Relaxed structures: Bi2FeAlO6

In Bi2FeAlO6, every Bi atom was replaced by In, Sb or La. Each began in the structure of Bi2FeAlO6, and the atoms and the lattice relaxed within its symmetry.

La2FeAlO6 (P4/mmm), spin-polarized, unstable to distortion according to a learned potential, relaxed in PBEsol (VASP):
{"group": "P4/mmm", "cell": {"a": 3.777, "c": 7.614}, "sites": [["Al", "1d", 0.5, 0.5, 0.5], ["Fe", "1c", 0.5, 0.5, 0], ["La", "2g", 0, 0, 0.2491], ["O", "2e", 0, 0.5, 0.5], ["O", "2f", 0, 0.5, 0], ["O", "2h", 0.5, 0.5, 0.2536]]}
